Relaxed structures from a DFT study of K on In's site in InP (F-43m)

They can include metastable forms and reference structures, such as a clean host or a free molecule. Learned potentials proposed many of the starting structures, and made any amorphous part.

A periodic cell (In26KP27, charge -2), relaxed in r2SCAN+rVV10:
54
Lattice="-8.8286 0 8.8286 0 8.8286 8.8286 -8.8286 8.8286 0" pbc="T T T"
In -2.938 0.066 2.941
In -5.865 3.014 2.908
In -8.818 5.778 3.052
P -4.384 4.491 4.377
P -7.342 7.394 4.364
P -10.262 10.38 4.373
In -8.819 8.872 5.84
In -5.881 0.036 5.877
In -2.912 3.017 5.857
In -5.876 5.944 5.867
In -8.844 2.84 6.012
P -7.337 4.438 7.332
P -10.287 7.391 7.317
P -4.372 7.39 7.335
P -7.334 10.334 7.333
P -13.232 10.369 7.319
P -10.243 13.326 7.304
In -11.677 2.95 8.742
In -5.991 2.866 8.839
In -3.029 5.802 8.81
In -8.805 5.926 8.801
In -11.763 8.891 8.782
In -5.845 8.868 8.813
In -8.808 11.836 8.801
K -9.199 16.834 9.294
P -16.332 10.237 10.173
P -13.332 13.133 10.248
P -7.313 13.325 10.244
P -10.288 4.471 10.282
P -13.245 7.424 10.258
P -7.319 7.39 10.288
P -10.275 10.347 10.274
P -4.378 10.37 10.267
P -11.041 15.431 11.047
In -8.742 2.972 11.679
In -11.742 5.992 11.73
In -14.762 8.968 11.675
In -8.791 8.888 11.761
In -11.776 11.808 11.775
In -14.638 14.741 11.755
P -10.269 7.422 13.239
P -13.225 10.284 13.233
P -7.326 10.367 13.232
P -16.148 13.256 13.189
P -13.257 16.276 13.264
P -10.253 13.116 13.355
In -11.76 14.734 14.646
In -8.706 5.969 14.656
In -14.674 11.808 14.674
In -11.675 8.96 14.77
P -16.12 16.24 16.108
P -13.187 13.247 16.159
P -10.163 10.194 16.36
In -14.668 14.796 17.524

A periodic cell (In26KP27), relaxed in r2SCAN+rVV10:
54
Lattice="-8.8286 0 8.8286 0 8.8286 8.8286 -8.8286 8.8286 0" pbc="T T T"
In -2.933 0.624 2.925
In -5.968 3.212 2.887
In -8.955 5.834 3.242
P -4.399 4.551 4.397
P -7.382 7.428 4.42
P -10.212 10.54 4.526
In -5.588 0.074 5.595
In -5.899 5.961 5.896
In -8.844 8.877 5.908
In -8.757 2.713 6.042
In -2.889 3.215 5.965
P -7.323 4.386 7.331
P -10.283 7.333 7.331
P -13.135 10.349 7.259
P -4.423 7.43 7.379
P -7.393 10.383 7.386
P -10.259 13.536 7.472
In -11.636 2.938 8.715
In -14.637 6.015 8.694
In -8.804 5.855 8.806
In -11.74 8.854 8.784
In -5.917 8.877 8.835
In -14.865 11.542 8.765
In -8.854 11.894 8.848
In -3.246 5.838 8.956
K -9.094 16.428 9.096
P -16.422 10.104 10.122
P -4.532 10.54 10.206
P -10.298 4.441 10.298
P -7.325 7.333 10.287
P -13.237 7.436 10.272
P -10.265 10.318 10.27
P -13.37 12.972 10.263
P -7.47 13.531 10.257
P -11.201 15.886 11.208
In -8.717 2.942 11.638
In -11.738 5.999 11.736
In -14.8 8.946 11.67
In -8.78 8.854 11.742
In -14.74 14.573 11.688
In -11.79 11.683 11.798
P -12.82 15.902 12.826
P -7.252 10.346 13.141
P -10.272 7.437 13.237
P -16.187 13.204 13.227
P -13.262 10.223 13.267
P -10.254 12.972 13.38
In -8.695 6.017 14.633
In -14.693 11.762 14.692
In -11.686 14.57 14.746
In -11.668 8.946 14.801
P -15.847 16.292 15.846
P -13.227 13.201 16.189
P -10.116 10.101 16.424

A periodic cell (In26KP27, charge -1, atomic moments summing to 0.5 μB), relaxed in r2SCAN+rVV10:
54
Lattice="-8.8286 0 8.8286 0 8.8286 8.8286 -8.8286 8.8286 0" pbc="T T T"
In -2.934 0.277 2.931
In -5.906 3.093 2.902
In -8.873 5.8 3.148
P -4.394 4.514 4.392
P -7.36 7.407 4.401
P -10.249 10.438 4.439
In -5.734 0.079 5.739
In -2.903 3.098 5.903
In -11.744 5.87 5.874
In -5.892 5.945 5.887
In -8.832 8.877 5.876
In -8.826 2.796 6.029
P -7.339 4.414 7.34
P -10.287 7.377 7.338
P -13.198 10.375 7.309
P -4.405 7.407 7.357
P -7.359 10.358 7.356
P -10.258 13.412 7.386
In -11.654 2.936 8.741
In -14.629 5.96 8.722
In -6.022 2.805 8.828
In -8.809 5.897 8.809
In -11.759 8.884 8.791
In -5.881 8.877 8.826
In -8.829 11.856 8.825
In -3.143 5.81 8.872
K -9.047 16.583 9.078
P -16.385 10.16 10.148
P -4.442 10.435 10.249
P -10.293 4.456 10.293
P -13.24 7.431 10.274
P -7.335 7.377 10.288
P -10.28 10.343 10.282
P -13.365 13.082 10.281
P -7.387 13.408 10.259
P -10.973 15.701 10.979
In -8.742 2.945 11.658
In -5.87 5.874 11.743
In -11.742 5.989 11.738
In -14.786 8.955 11.679
In -8.792 8.882 11.759
In -11.792 11.76 11.794
P -13.128 16.177 13.133
P -10.277 7.431 13.238
P -7.306 10.37 13.202
P -16.17 13.223 13.196
P -13.247 10.255 13.25
P -10.278 13.076 13.374
In -8.725 5.965 14.626
In -14.684 11.792 14.682
In -11.679 8.953 14.789
P -15.919 16.185 15.918
P -13.192 13.217 16.174
P -10.142 10.146 16.393

A periodic cell (In26KP27, charge -2), relaxed in r2SCAN+rVV10:
54
Lattice="-8.8286 0 8.8286 0 8.8286 8.8286 -8.8286 8.8286 0" pbc="T T T"
In -0.014 2.866 2.868
In -5.942 2.989 2.969
In -2.992 5.93 2.968
P -7.421 7.403 4.416
P -10.36 10.344 4.431
P -4.476 4.465 4.455
In -0.046 5.8 5.82
In -5.887 0.048 5.878
In -2.993 2.992 5.924
In -5.953 5.969 5.921
In -8.895 8.868 5.901
In -5.905 11.796 5.898
P -7.399 4.451 7.38
P -10.359 7.372 7.382
P -4.445 7.398 7.396
P -7.405 10.324 7.39
P -13.306 10.359 7.406
P -10.371 13.3 7.419
In -11.838 8.854 8.85
In -2.846 11.658 8.829
In -5.8 14.598 8.846
In -5.993 2.964 8.927
In -8.88 5.905 8.867
In -5.92 8.864 8.877
In -8.876 11.814 8.858
In -3.009 5.952 8.951
P -16.318 10.251 10.194
P -10.353 4.425 10.338
P -13.318 7.384 10.329
P -10.347 10.317 10.335
P -4.445 10.339 10.342
P -13.308 13.249 10.345
P -7.427 13.303 10.345
P -10.36 16.234 10.326
P -7.391 7.368 10.351
In -14.828 8.956 11.744
In -2.944 8.833 11.759
In -8.865 8.851 11.822
In -11.832 11.794 11.822
In -8.976 14.782 11.804
In -14.75 14.722 11.859
P -16.26 13.132 13.178
P -13.224 16.256 13.223
P -10.349 7.38 13.296
P -13.273 10.276 13.276
P -7.411 10.352 13.289
P -10.34 13.239 13.298
In -11.854 14.716 14.733
In -11.747 8.943 14.824
In -8.939 11.765 14.816
P -15.456 15.419 15.442
P -13.151 13.106 16.244
P -10.165 10.19 16.329
K -17.155 16.901 17.268

A periodic cell (In26KP27, charge -2), relaxed in r2SCAN+rVV10:
54
Lattice="-8.8286 0 8.8286 0 8.8286 8.8286 -8.8286 8.8286 0" pbc="T T T"
In -0.058 2.968 2.968
P -7.4 7.35 4.347
P -10.386 10.253 4.349
P -4.466 4.407 4.356
In -2.991 2.934 5.828
In -5.919 5.902 5.836
In -8.874 8.826 5.83
P -7.382 4.41 7.303
P -10.342 7.339 7.319
P -4.431 7.356 7.311
P -13.301 10.258 7.265
P -7.399 10.287 7.308
P -10.352 13.243 7.294
In -5.871 2.964 8.756
In -8.862 5.864 8.794
In -2.934 5.921 8.808
In -11.829 8.831 8.785
In -5.92 8.81 8.781
In -8.886 11.778 8.768
K -16.969 9.071 9.533
P -13.203 13.268 10.214
P -7.418 13.261 10.234
P -10.36 16.207 10.237
P -10.344 4.406 10.278
P -7.386 7.327 10.27
P -13.304 7.353 10.261
P -10.348 10.291 10.257
P -4.466 10.293 10.256
P -15.425 11.071 11.053
In -11.811 5.903 11.736
In -3.022 8.737 11.692
In -8.872 8.816 11.735
In -11.822 11.783 11.75
In -5.954 11.782 11.695
In -14.763 14.609 11.718
In -8.959 14.725 11.693
In -14.575 8.85 11.913
P -10.334 7.354 13.226
P -7.394 10.296 13.187
P -10.311 13.213 13.231
P -13.301 16.114 13.177
P -16.259 13.271 13.289
P -13.099 10.292 13.386
In -5.951 8.742 14.626
In -8.833 5.932 14.731
In -8.907 11.706 14.728
In -14.729 11.779 14.67
In -11.814 14.687 14.668
In -11.622 8.87 14.857
P -16.229 16.221 16.13
P -13.246 13.212 16.177
P -10.126 10.221 16.355
In -14.782 14.729 17.528
In -11.748 11.703 17.579

A periodic cell (In63KP64, charge -2), relaxed in r2SCAN+rVV10:
128
Lattice="-11.7714 0 11.7714 0 11.7714 11.7714 -11.7714 11.7714 0" pbc="T T T"
In -5.874 5.873 0.01
In -5.874 2.937 2.94
In -8.835 5.905 2.931
In -3.003 0.019 3.007
P -4.412 4.424 4.412
P -7.355 7.367 4.41
P -10.287 10.31 4.389
P -13.224 13.269 4.393
In -5.939 0.004 5.942
In -8.833 2.945 5.889
In -2.937 2.94 5.873
In -5.884 5.895 5.885
In -0.007 5.877 5.878
In -8.842 8.835 5.877
In -11.782 11.762 5.86
In -5.886 11.756 5.893
P -13.247 10.292 7.344
P -10.306 13.234 7.349
P -7.354 4.423 7.354
P -10.295 7.347 7.359
P -4.41 7.367 7.355
P -7.364 10.286 7.365
P -16.189 13.256 7.357
P -13.251 16.185 7.359
In -5.887 2.946 8.832
In -8.837 5.878 8.838
In -2.931 5.906 8.835
In -11.775 8.821 8.82
In -5.877 8.833 8.843
In -14.717 11.771 8.814
In -8.828 11.774 8.83
In -11.765 14.718 8.824
P -10.296 4.396 10.298
P -13.24 7.349 10.3
P -7.358 7.346 10.296
P -16.187 10.3 10.292
P -10.298 10.291 10.3
P -4.39 10.309 10.288
P -13.243 13.243 10.296
P -7.347 13.233 10.308
P -19.134 13.251 10.289
P -16.185 16.19 10.289
P -10.301 16.194 10.303
P -13.216 19.159 10.276
In -11.767 5.862 11.771
In -14.714 8.828 11.763
In -8.818 8.82 11.777
In -17.674 11.774 11.761
In -11.766 11.773 11.769
In -5.859 11.76 11.784
In -20.652 14.656 11.805
In -14.715 14.724 11.769
In -8.823 14.717 11.767
In -17.733 17.573 11.771
In -11.774 17.684 11.775
In -14.797 20.508 11.766
K -12.202 22.92 12.249
P -13.241 4.401 13.244
P -10.295 7.348 13.245
P -16.185 7.365 13.248
P -19.146 10.307 13.231
P -13.239 10.299 13.242
P -22.112 13.209 13.199
P -16.186 13.244 13.235
P -10.293 13.242 13.246
P -4.393 13.265 13.228
P -13.24 16.196 13.243
P -16.283 19.015 13.214
P -10.277 19.16 13.219
P -7.343 10.29 13.251
P -19.169 16.132 13.252
P -7.358 16.183 13.254
P -13.983 21.331 13.985
In -14.701 5.885 14.701
In -11.761 8.827 14.717
In -17.67 8.852 14.697
In -20.622 11.849 14.667
In -14.711 11.78 14.713
In -8.813 11.769 14.72
In -23.462 14.702 14.669
In -17.663 14.705 14.726
In -11.769 14.723 14.718
In -20.589 17.648 14.722
In -14.719 17.678 14.721
In -17.608 20.593 14.718
In -11.768 20.5 14.808
P -13.247 7.364 16.187
P -16.18 10.298 16.18
P -10.289 10.298 16.192
P -19.116 13.224 16.203
P -13.234 13.242 16.189
P -7.357 13.254 16.194
P -22.071 16.194 16.197
P -16.179 16.174 16.186
P -10.289 16.19 16.187
P -19.109 19.123 16.179
P -13.215 19.01 16.293
P -16.267 22.106 16.271
In -20.597 14.709 17.648
In -14.717 20.593 17.614
In -14.698 8.852 17.669
In -11.759 11.772 17.677
In -14.72 14.704 17.67
In -17.654 17.642 17.66
In -11.769 17.567 17.742
In -20.586 20.581 17.656
P -13.231 10.304 19.147
P -16.195 13.223 19.125
P -10.288 13.249 19.138
P -19.127 16.168 19.132
P -22.067 19.096 19.1
P -16.174 19.121 19.117
P -19.137 22.051 19.142
P -13.247 16.124 19.182
In -14.66 11.844 20.63
In -17.643 14.707 20.602
In -14.718 17.644 20.597
In -20.59 17.658 20.593
In -23.446 20.634 20.592
In -17.652 20.58 20.592
In -20.604 23.513 20.607
In -11.804 14.642 20.667
P -22.036 22.089 22.037
P -13.188 13.186 22.133
P -16.19 16.188 22.078
P -19.098 19.095 22.072
In -20.592 20.633 23.447
In -14.662 14.692 23.468

A periodic cell (In63KP64), relaxed in r2SCAN+rVV10:
128
Lattice="-11.7714 0 11.7714 0 11.7714 11.7714 -11.7714 11.7714 0" pbc="T T T"
In -2.876 0.593 2.878
In -5.93 3.11 2.909
In -8.894 6.032 2.912
In -11.886 8.738 3.234
P -4.398 4.491 4.4
P -7.355 7.414 4.401
P -10.309 10.338 4.407
P -13.133 13.447 4.499
In -5.695 0.056 5.698
In -8.762 2.932 5.845
In -2.906 3.11 5.933
In -5.875 5.948 5.877
In -8.836 8.853 5.888
In -11.771 11.782 5.896
In -5.881 11.76 5.884
In -11.688 5.711 5.985
P -7.315 4.421 7.319
P -10.273 7.329 7.348
P -13.226 10.269 7.337
P -16.085 13.246 7.285
P -4.399 7.414 7.357
P -7.369 10.317 7.371
P -10.314 13.275 7.368
P -13.211 16.317 7.422
In -5.841 2.932 8.766
In -8.817 5.844 8.821
In -17.621 8.827 8.804
In -11.743 8.803 8.82
In -5.886 8.853 8.838
In -14.676 11.758 8.813
In -8.832 11.805 8.834
In -11.764 14.769 8.842
In -2.91 6.032 8.896
P -19.079 13.246 10.232
P -16.132 16.176 10.236
P -10.277 4.363 10.281
P -13.217 7.342 10.285
P -7.344 7.329 10.277
P -16.161 10.303 10.278
P -10.281 10.294 10.285
P -4.404 10.338 10.312
P -13.218 13.246 10.279
P -7.366 13.275 10.316
P -10.315 16.262 10.317
P -13.233 19.329 10.399
In -5.982 5.711 11.692
In -17.625 5.924 11.742
In -11.739 5.852 11.743
In -14.686 8.829 11.746
In -8.816 8.803 11.746
In -20.584 8.931 11.655
In -17.65 11.776 11.74
In -11.752 11.77 11.755
In -5.894 11.782 11.772
In -20.687 14.557 11.767
In -14.702 14.707 11.751
In -8.84 14.769 11.766
In -11.792 17.743 11.794
In -3.231 8.737 11.889
K -12.159 22.522 12.163
P -22.217 13.104 13.134
P -4.497 13.447 13.134
P -13.224 4.416 13.227
P -10.281 7.341 13.221
P -16.171 7.388 13.229
P -19.131 10.33 13.225
P -13.221 10.302 13.225
P -7.333 10.269 13.229
P -16.171 13.238 13.221
P -10.275 13.245 13.221
P -19.188 16.063 13.207
P -13.212 16.171 13.216
P -7.42 16.317 13.213
P -16.314 18.874 13.243
P -10.398 19.328 13.237
P -14.208 21.712 14.21
In -20.646 11.855 14.632
In -23.388 14.747 14.616
In -17.708 20.453 14.647
In -14.672 5.921 14.675
In -11.743 8.829 14.69
In -17.652 8.875 14.685
In -14.694 11.779 14.697
In -8.81 11.757 14.679
In -17.679 14.663 14.705
In -11.747 14.706 14.706
In -14.726 17.534 14.729
In -20.577 17.619 14.667
P -15.815 21.769 15.818
P -7.282 13.246 16.088
P -10.232 16.176 16.136
P -13.226 7.387 16.174
P -16.169 10.316 16.172
P -10.274 10.303 16.165
P -19.143 13.208 16.193
P -13.217 13.238 16.174
P -16.202 16.101 16.205
P -22.04 16.211 16.186
P -19.133 19.069 16.189
P -13.24 18.874 16.317
In -11.739 5.924 17.629
In -8.801 8.828 17.625
In -20.594 14.711 17.644
In -14.683 8.875 17.654
In -11.737 11.776 17.654
In -14.702 14.663 17.683
In -17.652 17.602 17.657
In -14.644 20.452 17.711
P -18.904 22.055 18.908
P -13.222 10.329 19.134
P -16.191 13.208 19.146
P -10.23 13.247 19.082
P -19.137 16.167 19.14
P -22.048 19.145 19.107
P -16.184 19.069 19.137
P -13.203 16.063 19.191
In -20.411 23.526 20.413
In -14.629 11.855 20.649
In -17.64 14.711 20.597
In -14.662 17.619 20.581
In -20.584 17.683 20.587
In -23.423 20.703 20.587
In -11.764 14.558 20.691
P -21.891 22.19 21.895
P -16.182 16.212 22.043
P -19.104 19.145 22.051
P -13.13 13.103 22.221
In -14.612 14.747 23.391

A periodic cell (In63KP64, charge -1, atomic moments summing to 0.5 μB), relaxed in r2SCAN+rVV10:
128
Lattice="-11.7714 0 11.7714 0 11.7714 11.7714 -11.7714 11.7714 0" pbc="T T T"
In -5.888 2.957 2.932
In -8.835 5.919 2.922
In -3.031 0.103 3.029
In -11.762 8.702 3.087
P -4.408 4.42 4.406
P -7.352 7.366 4.406
P -10.291 10.308 4.397
P -13.216 13.275 4.415
In -11.769 17.617 5.847
In -5.887 0.001 5.886
In -2.935 2.957 5.886
In -5.878 5.892 5.877
In -8.836 8.826 5.878
In -5.884 11.741 5.883
In -11.781 11.755 5.876
In -8.824 14.692 5.872
P -7.345 4.415 7.343
P -16.175 13.243 7.345
P -10.293 7.336 7.352
P -4.407 7.367 7.35
P -13.244 10.281 7.354
P -7.363 10.283 7.362
P -10.305 13.23 7.353
P -13.241 16.193 7.366
In -8.754 0.025 8.753
In -8.832 5.86 8.831
In -2.924 5.918 8.832
In -11.771 8.804 8.824
In -5.88 8.826 8.835
In -14.717 11.761 8.82
In -8.832 11.764 8.83
In -17.64 14.72 8.82
In -11.768 14.711 8.826
In -5.872 14.691 8.823
P -10.291 4.381 10.29
P -13.238 7.332 10.294
P -7.354 7.336 10.292
P -16.183 10.282 10.287
P -10.299 10.28 10.296
P -4.399 10.309 10.29
P -13.239 13.231 10.294
P -7.355 13.23 10.303
P -19.11 13.258 10.284
P -16.165 16.192 10.286
P -10.304 16.189 10.302
P -13.214 19.177 10.294
In -11.763 5.845 11.762
In -3.087 8.704 11.759
In -14.71 8.811 11.758
In -8.825 8.804 11.769
In -17.666 11.759 11.75
In -11.769 11.756 11.767
In -5.878 11.755 11.78
In -20.656 14.637 11.801
In -14.715 14.705 11.764
In -8.829 14.71 11.767
In -17.72 17.571 11.76
In -5.847 17.616 11.768
In -11.774 17.673 11.772
K -11.991 22.763 12.005
P -13.238 4.389 13.237
P -16.18 7.347 13.238
P -10.295 7.332 13.237
P -19.134 10.3 13.234
P -13.238 10.282 13.237
P -7.355 10.281 13.242
P -22.134 13.168 13.173
P -16.184 13.226 13.229
P -10.297 13.231 13.238
P -4.417 13.275 13.215
P -19.158 16.121 13.24
P -13.235 16.176 13.233
P -7.368 16.194 13.239
P -10.297 19.178 13.211
P -16.277 19.009 13.261
P -13.808 21.561 13.806
In -23.467 14.675 14.645
In -14.695 5.874 14.693
In -17.657 8.836 14.692
In -11.76 8.811 14.708
In -20.628 11.839 14.655
In -14.707 11.765 14.706
In -8.822 11.762 14.715
In -17.668 14.678 14.715
In -11.766 14.706 14.714
In -20.595 17.624 14.707
In -14.726 17.609 14.725
In -17.667 20.575 14.721
P -13.24 7.346 16.178
P -16.176 10.286 16.174
P -10.289 10.283 16.182
P -19.123 13.205 16.195
P -13.23 13.226 16.183
P -7.346 13.243 16.174
P -16.193 16.141 16.193
P -22.067 16.156 16.173
P -10.288 16.192 16.164
P -19.129 19.096 16.184
P -16.217 22.05 16.216
P -13.262 19.009 16.277
In -8.822 14.72 17.639
In -14.694 8.835 17.654
In -11.752 11.758 17.665
In -14.716 14.678 17.668
In -17.659 17.624 17.658
In -11.762 17.569 17.72
In -20.592 20.576 17.655
In -14.722 20.575 17.666
P -13.236 10.299 19.132
P -16.194 13.204 19.123
P -10.285 13.257 19.109
P -19.129 16.152 19.128
P -22.064 19.061 19.075
P -16.185 19.095 19.129
P -19.085 22.047 19.084
P -13.241 16.119 19.159
In -23.461 20.599 20.533
In -14.654 11.838 20.628
In -20.59 17.642 20.589
In -14.708 17.623 20.594
In -17.656 20.576 20.591
In -11.802 14.633 20.658
P -21.851 21.963 21.849
P -13.17 13.161 22.138
P -16.172 16.154 22.067
P -19.076 19.059 22.062
In -14.644 14.672 23.466
In -20.534 20.598 23.458

A periodic cell (In63KP64, charge -2), relaxed in r2SCAN+rVV10:
128
Lattice="-11.7714 0 11.7714 0 11.7714 11.7714 -11.7714 11.7714 0" pbc="T T T"
In -8.727 8.726 0.001
In -5.883 2.944 2.939
In -8.837 5.908 2.932
P -4.415 4.423 4.416
P -7.361 7.368 4.415
P -10.308 10.308 4.392
P -13.255 13.254 4.409
In -17.593 11.77 5.828
In -11.767 17.572 5.812
In -8.828 2.939 5.894
In -2.94 2.946 5.887
In -11.763 5.873 5.894
In -5.886 5.896 5.885
In -8.845 8.853 5.871
In -11.78 11.776 5.864
P -7.358 4.425 7.359
P -10.297 7.365 7.355
P -4.416 7.367 7.361
P -13.247 10.302 7.354
P -7.36 10.301 7.358
P -10.306 13.242 7.353
P -16.186 13.252 7.353
P -13.251 16.189 7.358
In -0.008 8.741 8.747
In -8.77 0.021 8.775
In -5.895 2.943 8.833
In -8.839 5.89 8.839
In -2.935 5.908 8.838
In -11.778 8.83 8.828
In -5.876 8.852 8.843
In -14.726 11.771 8.825
In -8.828 11.781 8.829
In -11.771 14.722 8.827
P -10.294 4.406 10.298
P -13.24 7.35 10.305
P -7.355 7.363 10.299
P -16.198 10.29 10.291
P -10.3 10.301 10.303
P -4.395 10.305 10.307
P -13.246 13.243 10.3
P -7.351 13.24 10.309
P -19.145 13.269 10.319
P -16.181 16.187 10.291
P -10.296 16.194 10.298
P -13.263 19.157 10.328
In -11.769 5.863 11.775
In -5.891 5.879 11.767
In -14.72 8.825 11.766
In -8.826 8.829 11.781
In -17.677 11.764 11.759
In -11.773 11.774 11.777
In -5.863 11.772 11.782
In -20.643 14.705 11.846
In -14.717 14.719 11.776
In -8.825 14.721 11.772
In -5.795 17.561 11.772
In -11.765 17.679 11.766
In -14.721 20.634 11.862
P -13.245 4.4 13.248
P -16.182 7.348 13.243
P -10.298 7.35 13.247
P -13.242 10.294 13.247
P -22.119 13.22 13.194
P -16.191 13.235 13.237
P -19.115 16.192 13.241
P -13.238 16.191 13.241
P -16.21 19.098 13.249
P -19.15 10.313 13.252
P -7.351 10.299 13.251
P -10.295 13.242 13.25
P -4.404 13.251 13.254
P -7.354 16.188 13.251
P -10.323 19.16 13.258
P -13.273 22.091 13.265
In -14.704 5.883 14.706
In -17.666 8.835 14.699
In -11.763 8.824 14.726
In -14.714 11.776 14.717
In -8.822 11.768 14.729
In -20.651 11.855 14.682
In -23.512 14.658 14.661
In -17.663 14.71 14.716
In -11.774 14.718 14.719
In -20.591 17.647 14.72
In -14.718 17.656 14.722
In -17.658 20.584 14.725
In -11.864 20.637 14.715
In -14.698 23.516 14.7
P -22.062 16.129 16.141
P -13.24 7.346 16.185
P -16.179 10.284 16.18
P -10.286 10.287 16.204
P -19.111 13.223 16.192
P -13.232 13.233 16.195
P -7.346 13.248 16.187
P -16.179 16.168 16.188
P -10.286 16.185 16.181
P -19.133 19.12 16.201
P -13.24 19.096 16.211
P -16.159 22.052 16.166
In -20.587 14.703 17.648
In -14.699 8.831 17.665
In -17.646 11.764 17.656
In -11.756 11.761 17.68
In -14.709 14.707 17.671
In -17.651 17.644 17.659
In -20.59 20.59 17.709
In -14.716 20.582 17.66
P -22.101 19.016 19.035
P -13.253 10.309 19.148
P -16.179 13.22 19.125
P -10.311 13.266 19.145
P -19.122 16.168 19.131
P -13.229 16.181 19.126
P -16.186 19.116 19.139
P -19.043 22.113 19.052
In -17.639 14.701 20.595
In -14.708 17.641 20.598
In -20.588 17.676 20.591
In -17.695 20.588 20.591
In -14.67 11.847 20.661
In -11.839 14.688 20.655
P -21.328 21.326 21.33
P -13.161 13.181 22.139
P -16.12 16.115 22.07
P -19.015 19.005 22.099
K -23.041 22.918 23.122
In -14.636 14.636 23.512

A periodic cell (In63KP64, charge -2), relaxed in r2SCAN+rVV10:
128
Lattice="-11.7714 0 11.7714 0 11.7714 11.7714 -11.7714 11.7714 0" pbc="T T T"
In -5.861 5.872 0.02
In -0.015 2.997 3.011
In -2.925 5.873 2.952
In -8.728 11.755 3.042
P -4.411 4.404 4.42
P -7.354 7.351 4.415
P -10.314 10.273 4.395
P -13.265 13.212 4.396
In -11.751 5.872 5.91
In -5.88 5.883 5.89
In -8.826 8.836 5.879
In -2.93 8.83 5.897
In -17.645 11.765 5.898
In -11.761 11.772 5.868
In -14.703 14.699 5.88
In -5.795 11.767 5.975
In -11.763 17.705 5.958
P -7.35 4.404 7.359
P -4.408 7.349 7.362
P -10.275 7.356 7.37
P -13.229 10.295 7.358
P -7.344 10.289 7.367
P -16.174 13.24 7.368
P -10.289 13.238 7.351
P -13.245 16.178 7.364
In -14.699 5.865 8.843
In -8.818 5.873 8.844
In -17.647 8.81 8.836
In -11.764 8.819 8.835
In -5.874 8.829 8.84
In -14.707 11.76 8.835
In -8.818 11.768 8.83
In -17.662 14.698 8.839
In -11.764 14.709 8.825
In -5.862 14.707 8.844
In -14.705 17.649 8.837
P -10.303 4.391 10.285
P -13.225 7.341 10.317
P -7.339 7.351 10.305
P -16.182 10.294 10.313
P -10.286 10.288 10.311
P -4.393 10.282 10.306
P -19.146 13.212 10.278
P -13.233 13.234 10.308
P -7.341 13.226 10.312
P -16.178 16.178 10.297
P -10.293 16.175 10.307
P -13.244 19.125 10.298
In -11.751 5.854 11.79
In -14.705 8.819 11.778
In -8.815 8.809 11.786
In -17.673 11.773 11.78
In -11.761 11.762 11.781
In -5.856 11.753 11.784
In -14.716 14.709 11.778
In -8.816 14.706 11.775
In -20.529 14.769 11.758
In -17.583 17.706 11.778
In -11.771 17.663 11.771
In -14.678 20.614 11.812
K -22.998 12.142 12.315
P -13.259 4.391 13.237
P -19.146 10.274 13.227
P -13.235 16.175 13.249
P -19.033 16.254 13.21
P -10.303 19.136 13.239
P -13.26 22.055 13.242
P -10.28 7.33 13.261
P -16.172 7.355 13.266
P -13.23 10.288 13.257
P -7.342 10.282 13.257
P -16.191 13.238 13.254
P -10.287 13.232 13.255
P -4.394 13.23 13.253
P -7.35 16.178 13.257
P -16.146 19.138 13.266
P -21.346 13.949 13.969
In -17.662 8.837 14.715
In -11.755 8.808 14.728
In -14.711 11.768 14.724
In -8.815 11.754 14.728
In -17.684 14.712 14.725
In -11.768 14.705 14.726
In -5.872 14.695 14.711
In -20.588 17.592 14.726
In -14.704 17.644 14.738
In -8.839 17.666 14.704
In -17.646 20.576 14.736
In -11.852 20.594 14.685
In -14.715 23.45 14.693
P -13.237 7.352 16.204
P -16.174 10.29 16.198
P -10.286 10.282 16.201
P -13.23 13.226 16.202
P -7.346 13.234 16.197
P -16.174 16.16 16.199
P -10.287 16.178 16.192
P -19.125 19.095 16.19
P -13.228 19.093 16.222
P -16.197 22.051 16.221
P -19.016 13.208 16.297
P -22.103 16.253 16.278
In -20.589 14.712 17.628
In -11.758 11.754 17.688
In -14.697 14.708 17.682
In -8.833 14.695 17.67
In -17.645 17.639 17.669
In -20.578 20.577 17.669
In -14.706 20.581 17.666
P -13.236 10.283 19.15
P -10.289 13.23 19.15
P -19.115 16.16 19.137
P -13.218 16.18 19.141
P -16.17 19.108 19.144
P -19.093 22.052 19.118
P -16.118 13.233 19.195
P -22.048 19.136 19.167
In -11.834 14.65 20.638
In -20.575 17.643 20.609
In -23.503 20.613 20.634
In -20.623 23.449 20.601
In -14.633 11.794 20.681
P -13.174 13.18 22.141
P -16.174 16.18 22.094
P -19.091 19.093 22.086
P -22.073 22.053 22.055
In -14.678 14.65 23.479
In -20.628 20.594 23.461

A periodic cell (In26KP27), relaxed in r2SCAN+rVV10:
54
Lattice="-8.8286 0 8.8286 0 8.8286 8.8286 -8.8286 8.8286 0" pbc="T T T"
K -9.12 8.495 1.139
P -7.522 7.421 4.122
P -10.311 10.193 4.095
P -4.446 4.447 4.27
In -2.936 2.873 5.593
In -6.024 5.957 5.604
In -8.905 8.841 5.751
In -5.905 11.806 5.909
In -11.805 5.87 5.993
In -8.768 2.812 6.126
In -14.863 8.908 6.123
P -4.598 7.467 7.112
P -10.268 13.14 7.106
P -7.273 4.541 7.319
P -10.293 7.41 7.342
P -7.452 10.289 7.276
P -13.152 10.427 7.315
In -3.003 5.914 8.168
In -5.577 3.294 8.791
In -8.814 5.938 8.806
In -5.988 8.838 8.78
In -11.771 8.891 8.812
In -8.908 11.763 8.783
P -15.908 10.651 10.148
P -10.314 4.467 10.244
P -13.266 7.412 10.242
P -4.473 10.277 10.217
P -7.434 13.238 10.228
P -7.364 7.374 10.336
P -10.319 10.333 10.338
P -12.856 13.654 10.644
P -11.262 15.248 10.569
In -8.73 3.034 11.623
In -14.699 9 11.633
In -11.769 5.968 11.699
In -5.941 11.769 11.697
In -3.277 8.695 11.796
In -8.834 8.867 11.817
In -8.998 14.437 11.828
In -5.951 5.989 11.936
In -11.713 11.737 11.945
P -10.323 7.389 13.247
P -13.275 10.305 13.288
P -7.346 10.33 13.278
P -16.222 13.253 13.274
P -10.279 13.116 13.52
P -13.374 16.226 13.511
In -8.741 6.015 14.717
In -11.674 8.982 14.752
P -13.28 13.222 16.26
P -10.153 10.128 16.411
P -16.381 16.32 16.365
In -11.707 11.721 17.597
In -14.792 14.798 17.586
